Relaxed structures: Ba2Mg3Zn

In Ba2Mg3Zn, one Mg atom in 12 was replaced by Cu, Cd or In. All runs used one cell of 24 atoms, in which the atoms and the lattice relaxed.

Ba2Mg3Zn (R-3m), relaxed in r2SCAN:
{"group": "R-3m", "cell": {"a": 6.409, "c": 16.025}, "sites": [["Ba", "6c", 0, 0, 0.3725], ["Mg", "9d", 0, 0.5, 0.5], ["Zn", "3a", 0, 0, 0]]}

Cu substituting for Mg in Ba2Mg3Zn (R-3m), 1 in 12, relaxed in r2SCAN:
24
Lattice="0.0173 7.4617 5.2052 -6.2874 3.8034 -5.3294 -6.2907 -3.8254 5.3179" pbc="T T T"
Cu -6.282 2.7 -3.263
Ba -9.15 1.766 -0.761
Ba -3.396 1.794 -0.741
Ba -6.279 7.565 -0.607
Zn -9.392 5.592 -0.095
Zn -3.174 5.603 -0.052
Ba -6.283 3.671 0.489
Zn -6.273 -0.198 0.559
Mg -7.91 6.343 2.448
Mg -4.704 6.393 2.503
Mg -10.984 0.964 2.634
Mg -1.584 0.986 2.64
Mg -9.432 3.662 2.599
Mg -3.14 3.705 2.59
Mg -10.972 6.501 2.571
Mg -1.609 6.518 2.569
Mg -7.887 0.883 2.705
Mg -4.674 0.897 2.716
Ba -6.285 3.756 4.644
Ba -6.275 -0.11 5.911
Ba -9.52 5.574 5.903
Ba -3.037 5.584 5.911
Mg -6.275 5.429 8.008
Zn -6.281 3.66 10.368

Cu substituting for Mg in Ba2Mg3Zn (R-3m), 1 in 12, relaxed in PBEsol:
24
Lattice="0.0064 7.2729 5.0729 -6.2454 3.7009 -5.172 -6.2491 -3.7105 5.1698" pbc="T T T"
Cu -6.241 2.216 -2.962
Ba -9.163 1.808 -0.701
Ba -3.318 1.821 -0.693
Ba -6.245 7.335 -0.577
Zn -9.336 5.46 -0.057
Zn -6.243 10.934 -0.076
Zn -3.156 5.465 -0.048
Ba -6.245 3.626 0.48
Mg -10.958 0.87 2.495
Mg -1.536 0.878 2.498
Mg -9.363 3.61 2.525
Mg -3.136 3.631 2.521
Mg -10.907 6.362 2.542
Mg -7.773 6.374 2.541
Mg -1.592 6.372 2.54
Mg -7.813 0.87 2.565
Mg -4.676 0.876 2.573
Mg -4.743 6.406 2.563
Mg -6.25 -1.918 2.682
Ba -6.248 3.647 4.518
Zn -6.239 7.111 5.262
Ba -9.458 5.419 5.741
Ba -3.033 5.426 5.742
Ba -6.248 -0.062 5.759

Cd substituting for Mg in Ba2Mg3Zn (R-3m), 1 in 12, relaxed in r2SCAN:
{"group": "C2/m", "cell": {"a": 13.043, "b": 12.736, "c": 9.074, "beta": 91.04}, "sites": [["Ba", "4i", 0.1213, 0, 0.6307], ["Ba", "4i", 0.1228, 0.5, 0.6294], ["Ba", "8j", 0.1265, 0.2448, 0.874], ["Cd", "2a", 0, 0, 0], ["Mg", "2b", 0, 0.5, 0], ["Mg", "4f", 0.25, 0.25, 0.5], ["Mg", "8j", 0.1249, 0.3739, 0.2499], ["Mg", "8j", 0.1254, 0.1226, 0.2464], ["Zn", "4h", 0, 0.2492, 0.5], ["Zn", "4i", 0.2372, 0.5, 0.0012]]}

Cd substituting for Mg in Ba2Mg3Zn (R-3m), 1 in 12, relaxed in PBEsol:
{"group": "C2/m", "cell": {"a": 12.731, "b": 12.611, "c": 8.923, "beta": 90.46}, "sites": [["Ba", "4i", 0.1216, 0, 0.6305], ["Ba", "4i", 0.1233, 0.5, 0.6291], ["Ba", "8j", 0.1264, 0.2462, 0.8733], ["Cd", "2a", 0, 0, 0], ["Mg", "2b", 0, 0.5, 0], ["Mg", "4f", 0.25, 0.25, 0.5], ["Mg", "8j", 0.1248, 0.3744, 0.2499], ["Mg", "8j", 0.1249, 0.1229, 0.2452], ["Zn", "4h", 0, 0.2493, 0.5], ["Zn", "4i", 0.2456, 0.5, 0.9991]]}

In substituting for Mg in Ba2Mg3Zn (R-3m), 1 in 12, relaxed in r2SCAN:
{"group": "C2/m", "cell": {"a": 12.985, "b": 12.785, "c": 9.07, "beta": 91.07}, "sites": [["Ba", "4i", 0.1212, 0, 0.633], ["Ba", "4i", 0.1223, 0.5, 0.6291], ["Ba", "8j", 0.1253, 0.2461, 0.874], ["In", "2a", 0, 0, 0], ["Mg", "2b", 0, 0.5, 0], ["Mg", "4f", 0.25, 0.25, 0.5], ["Mg", "8j", 0.1248, 0.3745, 0.2511], ["Mg", "8j", 0.126, 0.1225, 0.2452], ["Zn", "4h", 0, 0.2506, 0.5], ["Zn", "4i", 0.2476, 0.5, 0.9941]]}

In substituting for Mg in Ba2Mg3Zn (R-3m), 1 in 12, relaxed in PBEsol:
{"group": "C2/m", "cell": {"a": 12.707, "b": 12.626, "c": 8.928, "beta": 90.31}, "sites": [["Ba", "4i", 0.1221, 0, 0.633], ["Ba", "4i", 0.1232, 0.5, 0.6293], ["Ba", "8j", 0.1256, 0.2466, 0.8737], ["In", "2a", 0, 0, 0], ["Mg", "2b", 0, 0.5, 0], ["Mg", "4f", 0.25, 0.25, 0.5], ["Mg", "8j", 0.1243, 0.3748, 0.2511], ["Mg", "8j", 0.1247, 0.1231, 0.2459], ["Zn", "4h", 0, 0.2508, 0.5], ["Zn", "4i", 0.2493, 0.5, 0.9963]]}
